Orthorhombic TiVCo2Si2 from first principles

The starting structure is that of VCoSi (Pnma), with half of the V replaced by Ti in one ordered arrangement.

Method
We optimised the atoms and lattice with plane-wave PBE, keeping the symmetry. We then ran r2SCAN on the result. For comparison we relaxed it with the machine-learned potential MACE-MPA-0.

Computing times, on virtual CPUs of a shared Intel Xeon (Granite Rapids) server
Method | k-points | One run
PBE | 9×5×5 | 2.4 min on 1 CPU
r2SCAN | 9×5×5 | 2.1 min on 1 CPU
MACE-MPA-0 | n/a | under 1 s on 1 CPU
One run is the wall time to compute the 12-atom cell from scratch, at fixed geometry with those k-points, plus any analysis of its bands, orbitals and charges, which differs between methods.

The density of states is a broadened average over interpolated bands, and can be 20% or more from the value at the Fermi level itself. The properties listed below are for a state with no moment on Co.

Structure
data_TiVCo2Si2
_symmetry_space_group_name_H-M 'Pmn21'
_symmetry_Int_Tables_number 31
_cell_length_a 3.622
_cell_length_b 6.034
_cell_length_c 6.876
_cell_angle_alpha 90
_cell_angle_beta 90
_cell_angle_gamma 90
loop_
_atom_site_label
_atom_site_fract_x
_atom_site_fract_y
_atom_site_fract_z
Si1 0 0.0134 0.8792
Si2 0 0.5269 0.6196
Ti1 0 0.7695 0.1848
V1 0 0.2739 0.3179
Co1 0 0.8979 0.5612
Co2 0 0.3915 0.9373

Properties
Method | Formation energy (eV/atom) | Volume per atom (Å³) | Bulk modulus (GPa) | Density of states within 0.4 eV of E_F (states/eV per atom)
PBE | −0.702 | 12.52 | n/a | 0.81
MACE-MPA-0 | −0.726 | 12.63 | 192 | n/a
r2SCAN | n/a | n/a | n/a | 0.73

It has no band gap in PBE, and the states at the Fermi level are mainly Co d and V d.

Stability
At 0 K, MACE-MPA-0 finds no imaginary vibration in a supercell of 24 atoms.